Relaxed structures from a DFT study of 3C-SiC (F-43m) with Al on 3.12% of the C sites (1.5×10²¹ cm⁻³); periodic array of neutral dopants, at the undoped r2SCAN lattice

They can include metastable forms, forms that only their symmetry keeps from distorting, and reference structures, such as a clean host or a free molecule. Many lattices were held, and may come from another functional.

A doped cell (1 Al, 31 C and 32 Si atoms, net moment 1 μB), relaxed in r2SCAN on the undoped crystal's lattice:
64
Lattice="8.7134 0 0 0 8.7134 0 0 0 8.7134" pbc="T T T"
Si 4.368 0.005 0.005
Si 2.18 2.183 0.002
Si 6.511 2.204 0.004
Si 4.381 4.331 0.004
Si 8.712 4.352 0
Si 6.525 6.53 0.005
Si 8.525 0.159 0.192
Si 2.37 6.377 0.191
C 1.094 1.142 1.146
C 5.446 1.097 1.096
C 3.271 3.265 1.093
C 7.621 3.271 1.093
C 1.084 5.395 1.143
C 5.446 5.438 1.095
C 3.338 7.636 1.159
C 7.554 7.613 1.16
Si 2.183 0.005 2.189
Si 6.505 0.003 2.209
Si 4.357 2.181 2.179
Si 8.71 2.204 2.203
Si 2.182 4.331 2.202
Si 6.534 4.355 2.179
Si 4.387 6.532 2.209
Si 8.708 6.531 2.189
C 3.274 1.097 3.268
C 7.618 1.097 3.268
C 1.089 3.267 3.267
C 5.446 3.267 3.268
C 3.274 5.438 3.267
C 7.618 5.438 3.268
C 1.089 7.624 3.268
C 5.446 7.624 3.267
Si 4.387 0.003 4.326
Si 8.708 0.004 4.347
Si 2.182 2.204 4.333
Si 8.71 4.33 4.332
Si 2.183 6.53 4.346
Si 6.505 6.532 4.326
Si 6.535 2.18 4.356
Si 4.357 4.354 4.356
C 1.085 1.14 5.392
C 5.446 1.097 5.44
C 3.271 3.27 5.443
C 7.621 3.264 5.443
C 1.094 5.392 5.389
C 5.446 5.438 5.44
C 3.338 7.612 5.376
C 7.553 7.635 5.375
Si 2.371 0.159 6.346
Si 8.524 6.375 6.344
Si 6.525 0.004 6.53
Si 4.381 2.204 6.532
Si 8.712 2.183 6.534
Si 6.511 4.33 6.532
Si 2.179 4.352 6.533
Si 4.368 6.53 6.53
C 3.324 1.142 7.629
C 7.57 1.141 7.62
C 1.09 3.267 7.625
C 5.446 3.267 7.624
C 3.322 5.394 7.619
C 7.568 5.392 7.629
Al 1.086 7.624 7.622
C 5.446 7.624 7.624
